Relaxed structures: NaLi2LaP2

Films of NaLi2LaP2 with (11-20) faces were cut to different thicknesses. Each has the bulk's composition, and bare surfaces. Indices refer to the conventional cell of the ordered crystal (P-3m1). The in-plane lattice was held at the bulk's, and all atoms relaxed.

NaLi2LaP2 (P-3m1), relaxed in HSE06:
{"group": "P-3m1", "cell": {"a": 4.309, "c": 7.09}, "sites": [["La", "1b", 0, 0, 0.5], ["Li", "2d", "1/3", "2/3", 0.1558], ["Na", "1a", 0, 0, 0], ["P", "2d", "1/3", "2/3", 0.7511]]}

The (11-20) surface of NaLi2LaP2 (P-3m1), 4.3 Å film, relaxed in HSE06:
12
Lattice="7.0903 0 0 0 7.4642 0 0 0 15.1448" pbc="T T F"
Na 0 3.732 6.013
Li 6.265 0.934 6.571
Li 0.825 6.53 6.571
P 1.671 1.451 6.656
P 5.419 6.014 6.656
La 3.545 3.732 6.984
La 3.545 0 8.161
P 5.419 2.281 8.489
P 1.671 5.183 8.489
Li 0.825 2.798 8.574
Li 6.265 4.666 8.574
Na 0 0 9.132

The (11-20) surface of NaLi2LaP2 (P-3m1), 4.3 Å film, relaxed in PBEsol:
12
Lattice="7.0203 0 0 0 7.4298 0 0 0 15.1448" pbc="T T F"
Na 0 3.715 6.04
Li 6.178 0.93 6.548
Li 0.842 6.499 6.548
P 1.662 1.437 6.679
P 5.358 5.993 6.679
La 3.51 3.715 6.947
La 3.51 0 8.198
P 5.358 2.278 8.465
P 1.662 5.151 8.465
Li 0.842 2.785 8.597
Li 6.178 4.645 8.597
Na 0 0 9.104

The (11-20) surface of NaLi2LaP2 (P-3m1), 4.3 Å film, relaxed in r2SCAN:
12
Lattice="7.1032 0 0 0 7.4915 0 0 0 15.1448" pbc="T T F"
Na 0 3.746 6.046
Li 6.268 0.939 6.552
Li 0.835 6.552 6.552
P 1.672 1.448 6.666
P 5.431 6.043 6.666
La 3.552 3.746 6.965
La 3.552 0 8.179
P 5.431 2.297 8.479
P 1.672 5.194 8.479
Li 0.835 2.806 8.593
Li 6.268 4.685 8.593
Na 0 0 9.099

The (11-20) surface of NaLi2LaP2 (P-3m1), 6.4 Å film, relaxed in HSE06:
18
Lattice="7.0903 0 0 0 7.4642 0 0 0 17.2895" pbc="T T F"
Na 0 3.732 6.219
Li 6.161 0.883 6.315
Li 0.929 6.581 6.315
P 1.696 1.45 6.531
P 5.394 6.014 6.531
La 3.545 3.732 6.724
Na 0 0 8.645
La 3.545 0 8.645
P 5.293 2.447 8.645
Li 0.985 2.565 8.645
Li 6.106 4.899 8.645
P 1.798 5.017 8.645
La 3.545 3.732 10.565
P 1.696 1.45 10.759
P 5.394 6.014 10.759
Li 6.161 0.883 10.974
Li 0.929 6.581 10.974
Na 0 3.732 11.071

The (11-20) surface of NaLi2LaP2 (P-3m1), 6.4 Å film, relaxed in PBEsol:
18
Lattice="7.0203 0 0 0 7.4298 0 0 0 17.2895" pbc="T T F"
Na 0 3.715 6.174
Li 6.072 0.897 6.341
Li 0.948 6.532 6.341
P 1.698 1.441 6.56
P 5.322 5.989 6.56
La 3.51 3.715 6.735
Na 0 0 8.645
La 3.51 0 8.645
P 5.246 2.431 8.645
Li 0.963 2.573 8.645
Li 6.057 4.856 8.645
P 1.774 4.999 8.645
La 3.51 3.715 10.554
P 1.698 1.441 10.729
P 5.322 5.989 10.729
Li 6.072 0.897 10.949
Li 0.948 6.532 10.949
Na 0 3.715 11.116

The (11-20) surface of NaLi2LaP2 (P-3m1), 6.4 Å film, relaxed in r2SCAN:
18
Lattice="7.1032 0 0 0 7.4915 0 0 0 17.2895" pbc="T T F"
Na 0 3.746 6.239
Li 6.166 0.889 6.302
Li 0.938 6.603 6.302
P 1.697 1.454 6.533
P 5.406 6.038 6.533
La 3.552 3.746 6.713
Na 0 0 8.645
La 3.552 0 8.645
P 5.31 2.458 8.645
Li 0.981 2.571 8.645
Li 6.122 4.921 8.645
P 1.793 5.034 8.645
La 3.552 3.746 10.577
P 1.697 1.454 10.756
P 5.406 6.038 10.756
Li 6.166 0.889 10.988
Li 0.938 6.603 10.988
Na 0 3.746 11.051

The (11-20) surface of NaLi2LaP2 (P-3m1), 8.6 Å film, relaxed in HSE06:
24
Lattice="7.0903 0 0 0 7.4642 0 0 0 19.4343" pbc="T T F"
Na 0 3.732 6.317
Li 6.188 0.944 6.395
Li 0.902 6.52 6.395
P 1.708 1.407 6.573
P 5.382 6.058 6.573
La 3.545 3.732 6.792
La 3.545 0 8.436
P 5.345 2.445 8.561
Li 1.052 2.535 8.643
Li 6.038 4.929 8.643
P 1.746 5.019 8.561
Na 0 0 8.695
Na 0 3.732 10.739
Li 6.038 1.197 10.791
Li 1.052 6.267 10.791
P 1.746 1.287 10.874
P 5.345 6.177 10.874
La 3.545 3.732 10.998
La 3.545 0 12.642
P 5.382 2.326 12.861
P 1.708 5.139 12.861
Li 0.902 2.788 13.039
Li 6.188 4.676 13.039
Na 0 0 13.117

The (11-20) surface of NaLi2LaP2 (P-3m1), 8.6 Å film, relaxed in PBEsol:
24
Lattice="7.0203 0 0 0 7.4298 0 0 0 19.4343" pbc="T T F"
Na 0 3.715 6.307
Li 6.095 0.949 6.4
Li 0.925 6.481 6.4
P 1.705 1.401 6.601
P 5.315 6.029 6.601
La 3.51 3.715 6.795
La 3.51 0 8.472
P 5.28 2.436 8.574
P 1.74 4.994 8.574
Na 0 0 8.684
Li 1.046 2.53 8.656
Li 5.974 4.9 8.656
Li 5.974 1.185 10.778
Na 0 3.715 10.75
Li 1.046 6.245 10.778
P 1.74 1.279 10.86
P 5.28 6.151 10.86
La 3.51 3.715 10.962
La 3.51 0 12.64
P 5.315 2.314 12.834
P 1.705 5.116 12.834
Li 0.925 2.766 13.034
Li 6.095 4.664 13.034
Na 0 0 13.127

The (11-20) surface of NaLi2LaP2 (P-3m1), 8.6 Å film, relaxed in r2SCAN:
24
Lattice="7.1032 0 0 0 7.4915 0 0 0 19.4343" pbc="T T F"
Na 0 3.746 6.327
Li 6.194 0.949 6.372
Li 0.91 6.542 6.372
P 1.707 1.411 6.57
P 5.396 6.08 6.57
La 3.552 3.746 6.775
La 3.552 0 8.432
Li 1.05 2.542 8.645
P 5.358 2.456 8.557
Li 6.053 4.949 8.645
P 1.745 5.036 8.557
Na 0 0 8.684
Li 6.053 1.203 10.789
Na 0 3.746 10.751
Li 1.05 6.288 10.789
P 1.745 1.29 10.877
P 5.358 6.201 10.877
La 3.552 3.746 11.002
La 3.552 0 12.659
P 5.396 2.335 12.865
P 1.707 5.157 12.865
Na 0 0 13.107
Li 0.91 2.797 13.062
Li 6.194 4.695 13.062

The (11-20) surface of NaLi2LaP2 (P-3m1), 10.7 Å film, relaxed in HSE06:
30
Lattice="7.0903 0 0 0 7.4642 0 0 0 21.579" pbc="T T F"
Na 0 3.732 6.298
Li 6.193 0.923 6.376
Li 0.898 6.541 6.376
P 1.708 1.422 6.54
P 5.382 6.042 6.54
La 3.545 3.732 6.738
La 3.545 0 8.502
Li 1.058 2.509 8.635
P 5.319 2.47 8.588
P 1.772 4.994 8.588
Li 6.033 4.955 8.635
Na 0 0 8.72
Li 5.917 1.209 10.79
P 1.773 1.265 10.79
Na 0 3.732 10.79
La 3.545 3.732 10.79
P 5.317 6.2 10.79
Li 1.174 6.255 10.79
Na 0 0 12.859
Li 1.058 2.509 12.944
Li 6.033 4.955 12.944
P 5.319 2.47 12.991
P 1.772 4.994 12.991
La 3.545 0 13.077
La 3.545 3.732 14.841
P 1.708 1.422 15.039
P 5.382 6.042 15.039
Li 6.193 0.923 15.203
Li 0.898 6.541 15.203
Na 0 3.732 15.281

The (11-20) surface of NaLi2LaP2 (P-3m1), 10.7 Å film, relaxed in PBEsol:
30
Lattice="7.0203 0 0 0 7.4298 0 0 0 21.579" pbc="T T F"
Na 0 3.715 6.281
Li 6.105 0.932 6.4
Li 0.915 6.498 6.4
P 1.706 1.414 6.574
P 5.314 6.016 6.574
La 3.51 3.715 6.75
La 3.51 0 8.528
Li 1.051 2.508 8.649
P 5.26 2.46 8.6
Li 5.97 4.922 8.649
P 1.76 4.97 8.6
Na 0 0 8.73
Li 5.838 1.21 10.79
P 1.777 1.257 10.79
Na 0 3.715 10.79
La 3.51 3.715 10.79
Li 1.182 6.22 10.79
P 5.244 6.173 10.79
Na 0 0 12.849
Li 1.051 2.508 12.93
Li 5.97 4.922 12.93
P 5.26 2.46 12.979
P 1.76 4.97 12.979
La 3.51 0 13.051
La 3.51 3.715 14.829
P 1.706 1.414 15.006
P 5.314 6.016 15.006
Li 6.105 0.932 15.179
Li 0.915 6.498 15.179
Na 0 3.715 15.298

The (11-20) surface of NaLi2LaP2 (P-3m1), 10.7 Å film, relaxed in r2SCAN:
30
Lattice="7.1032 0 0 0 7.4915 0 0 0 21.579" pbc="T T F"
Li 6.197 0.929 6.349
Na 0 3.746 6.309
Li 0.906 6.563 6.349
P 1.708 1.426 6.533
P 5.396 6.065 6.533
La 3.552 3.746 6.718
La 3.552 0 8.495
Li 1.054 2.517 8.632
P 5.334 2.48 8.581
P 1.769 5.011 8.581
Li 6.049 4.975 8.632
Na 0 0 8.704
Li 5.941 1.213 10.79
P 1.768 1.27 10.79
Na 0 3.746 10.79
La 3.552 3.746 10.79
P 5.335 6.221 10.79
Li 1.162 6.278 10.79
Na 0 0 12.876
Li 1.054 2.517 12.947
Li 6.049 4.975 12.947
P 5.334 2.48 12.999
P 1.769 5.011 12.999
La 3.552 0 13.084
La 3.552 3.746 14.861
P 1.708 1.426 15.046
P 5.396 6.065 15.046
Li 6.197 0.929 15.23
Li 0.906 6.563 15.23
Na 0 3.746 15.271
